Relaxed structures: Li6CdCl8

In Li6CdCl8, every Cd atom was replaced by Cu, Zn or Hg. Each began in the structure of Li6CdCl8, and the atoms and the lattice relaxed within its symmetry.

Li6ZnCl8 (Fm-3m), held on the lattice of Li6CdCl8, relaxed in PBE (VASP):
{"group": "Fm-3m", "cell": {"a": 10.459}, "sites": [["Cl", "8c", 0.25, 0.25, 0.25], ["Cl", "24e", 0, 0, 0.2382], ["Li", "24d", 0, 0.25, 0.25], ["Zn", "4a", 0, 0, 0]]}
